Relaxed structures: PbSn9

Hydrostatic pressure was applied to PbSn9. The atoms and the lattice relaxed at each pressure.

PbSn9 (C2), at 1 GPa, relaxed in PBEsol (doubtful: the k-mesh, or the interpolation on it, may be too coarse):
{"group": "C2", "cell": {"a": 10.368, "b": 8.324, "c": 6.235, "beta": 93.78}, "sites": [["Pb", "2a", 0, 0.156, 0], ["Sn", "2b", 0, 0.3995, 0.5], ["Sn", "4c", 0.0995, 0.6454, 0.1966], ["Sn", "4c", 0.1009, 0.8918, 0.6967], ["Sn", "4c", 0.2004, 0.1506, 0.4151], ["Sn", "4c", 0.2106, 0.4093, 0.8946]]}

PbSn9 (C2), at 2 GPa, relaxed in PBEsol (doubtful: the k-mesh, or the interpolation on it, may be too coarse):
{"group": "C2", "cell": {"a": 10.308, "b": 8.284, "c": 6.198, "beta": 93.73}, "sites": [["Pb", "2a", 0, 0.1558, 0], ["Sn", "2b", 0, 0.3997, 0.5], ["Sn", "4c", 0.0995, 0.6457, 0.1967], ["Sn", "4c", 0.1009, 0.892, 0.6969], ["Sn", "4c", 0.2003, 0.1506, 0.4146], ["Sn", "4c", 0.2101, 0.4089, 0.8947]]}

PbSn9 (C2), at 4 GPa, relaxed in PBEsol (doubtful: the k-mesh, or the interpolation on it, may be too coarse):
{"group": "C2", "cell": {"a": 10.197, "b": 8.217, "c": 6.133, "beta": 93.59}, "sites": [["Pb", "2a", 0, 0.1556, 0], ["Sn", "2b", 0, 0.3998, 0.5], ["Sn", "4c", 0.0995, 0.646, 0.197], ["Sn", "4c", 0.1007, 0.8925, 0.6972], ["Sn", "4c", 0.2002, 0.1507, 0.4139], ["Sn", "4c", 0.2093, 0.4082, 0.895]]}
